Monoclinic Mg2Cd3ZnS6 from first principles

Mg2Cd3ZnS6 was derived from Mg2Cd3ZnO6 (P2/m; itself made from Mg2ZnO3 by substitution) by replacing O by S.

How was it computed?
r2SCAN: meta-GGA DFT (VASP), gave the structure
HSE06@PBE: hybrid DFT (GPAW), at the r2SCAN geometry
PBEsol: plane-wave DFT (VASP), relaxed for itself

Computing times, on virtual CPUs of a shared Intel Xeon server
Method | k-points | One run
r2SCAN (VASP) | 4×6×3 | not given
r2SCAN (GPAW) | 4×6×3 | 24 min on 8 CPUs
PBEsol (VASP) | 4×6×3 | not given
mBJ (VASP) | 4×6×3 | not given
HSE06@PBE (GPAW) | 2×4×2 | 3.3 min on 8 CPUs
One run is the wall time to compute the 12-atom cell from scratch, at fixed geometry with those k-points, plus any analysis of its bands, orbitals and charges, which differs between methods.

A machine-learned potential finds that this structure, once disturbed, distorts and gains at least 12 meV per atom. The formation energy's elemental references include the S8 molecule.

Where are the atoms?
The crystal is monoclinic (P2/m). Its primitive cell in POSCAR format:
Mg2Cd3ZnS6
1.0
0 -0.0805 6.5731
-3.7805 0 0
0 -9.304 -0.0366
S Mg Zn Cd
6 2 1 3
Direct
0.2097 0.5 0.1509
0.3067 0 0.8227
0 0 0.5
0.6933 0 0.1773
0.7903 0.5 0.8491
0.5 0.5 0.5
0.1793 0.5 0.6596
0.8207 0.5 0.3404
0.5 0.5 0
0.3378 0 0.3289
0 0 0
0.6622 0 0.6711

What does the calculation predict?
Property | r2SCAN | HSE06@PBE | PBEsol
Band gap (eV) | 0.75 | 1.14 | 0.10
Formation energy (eV/atom) | −0.988 | n/a | −0.819
Volume per atom (Å³) | 19.27 | n/a | 18.60
Harmonic-mean electron mass (m_e) | 0.233 | n/a | n/a
Harmonic-mean hole mass (m_e) | 0.45 | n/a | n/a

In r2SCAN the gap is indirect; the valence edge is mainly S p; the conduction edge is mainly Cd s. mBJ in the program VASP disagrees on the band gap, giving 1.61 eV.

What is known of its stability?
At 0 K, the machine-learned potential SevenNet-0 finds it unstable, with imaginary vibration at the zone centre (down to 80i cm⁻¹).